Relaxed structures: Pt3S2Se4

Films of Pt3S2Se4 with (010) faces were cut to different thicknesses. Each has the bulk's composition, and bare surfaces. Indices refer to the conventional cell of the ordered crystal (C2/m). On the hexagonal axes of the simpler crystal in which S and Se aren't told apart, (010) is of the type {11-20}. The in-plane lattice was held at the bulk's, and all atoms relaxed.

Pt3S2Se4 (C2/m), relaxed in PBEsol (GPAW):
{"group": "C2/m", "cell": {"a": 6.405, "b": 11.084, "c": 4.848, "beta": 90.13}, "sites": [["Pt", "2a", 0, 0, 0], ["Pt", "4g", 0, 0.3378, 0], ["S", "4i", 0.1717, 0.5, 0.2369], ["Se", "8j", 0.1647, 0.1689, 0.2677]]}

The (010) surface of Pt3S2Se4 (C2/m), 5.6 Å film, relaxed in PBEsol (GPAW):
9
Lattice="4.8413 0.0076 0 -0.0297 6.4054 0 0 0 16.7545" pbc="T T F"
Se 3.458 1.979 6.673
Se 1.354 4.434 6.673
Pt 0 0 6.812
S 1.348 1.228 8.377
Pt -0.015 3.203 8.377
S 3.463 5.185 8.377
Pt 0 0 9.942
Se 3.458 1.979 10.081
Se 1.354 4.434 10.081

The (010) surface of Pt3S2Se4 (C2/m), 11.1 Å film, relaxed in PBEsol (GPAW):
18
Lattice="4.8413 0.0076 0 -0.0297 6.4054 0 0 0 22.3103" pbc="T T F"
Se 3.712 2.095 6.481
Se 1.1 4.318 6.481
Pt 0 0 6.853
S 1.212 1.179 8.432
Pt -0.015 3.203 8.414
S 3.6 5.234 8.432
Pt 0 0 10.173
Se 3.532 2.122 10.242
Se 1.28 4.291 10.242
Se 1.295 1.089 12.068
Pt -0.015 3.203 12.138
Se 3.517 5.324 12.068
Pt 0 0 13.897
S 3.615 2.032 13.878
S 1.197 4.381 13.878
Pt -0.015 3.203 15.457
Se 1.115 1.115 15.829
Se 3.697 5.298 15.829

The (010) surface of Pt3S2Se4 (C2/m), 16.7 Å film, relaxed in PBEsol (GPAW):
27
Lattice="4.8413 0.0076 0 -0.0297 6.4054 0 0 0 27.8661" pbc="T T F"
Se 3.749 2.114 6.458
Se 1.063 4.299 6.458
Pt 0 0 6.844
S 1.203 1.171 8.436
Pt -0.015 3.203 8.421
S 3.608 5.242 8.436
Pt 0 0 10.187
Se 3.529 2.13 10.255
Se 1.282 4.283 10.255
Se 1.289 1.07 12.066
Pt -0.015 3.203 12.142
Se 3.523 5.343 12.066
Pt 0 0 13.933
S 3.674 2.1 13.933
S 1.138 4.313 13.933
Pt -0.015 3.203 15.724
Se 1.289 1.07 15.8
Se 3.523 5.343 15.8
Se 3.529 2.13 17.611
Se 1.282 4.283 17.611
Pt 0 0 17.679
S 1.203 1.171 19.43
Pt -0.015 3.203 19.445
S 3.608 5.242 19.43
Pt 0 0 21.022
Se 3.749 2.114 21.408
Se 1.063 4.299 21.408

The (010) surface of Pt3S2Se4 (C2/m), 22.2 Å film, relaxed in PBEsol (GPAW):
36
Lattice="4.8413 0.0076 0 -0.0297 6.4054 0 0 0 33.4219" pbc="T T F"
Se 3.745 2.111 6.468
Se 1.067 4.302 6.468
Pt 0 0 6.848
S 1.199 1.169 8.444
Pt -0.015 3.203 8.428
S 3.612 5.244 8.444
Pt 0 0 10.199
Se 3.526 2.13 10.263
Se 1.285 4.283 10.263
Se 1.289 1.07 12.072
Pt -0.015 3.203 12.15
Se 3.523 5.343 12.072
Pt 0 0 13.944
S 3.677 2.102 13.94
S 1.135 4.311 13.94
Pt -0.015 3.203 15.734
Se 1.294 1.059 15.815
Se 3.518 5.354 15.815
Se 3.533 2.151 17.607
Se 1.279 4.262 17.607
Pt 0 0 17.688
S 1.15 1.109 19.482
Pt -0.015 3.203 19.478
S 3.662 5.304 19.482
Pt 0 0 21.272
Se 3.538 2.141 21.349
Se 1.274 4.272 21.349
Se 1.3 1.08 23.159
Pt -0.015 3.203 23.223
Se 3.511 5.332 23.159
Pt 0 0 24.993
S 3.627 2.041 24.978
S 1.184 4.372 24.978
Pt -0.015 3.203 26.573
Se 1.082 1.099 26.954
Se 3.73 5.314 26.954
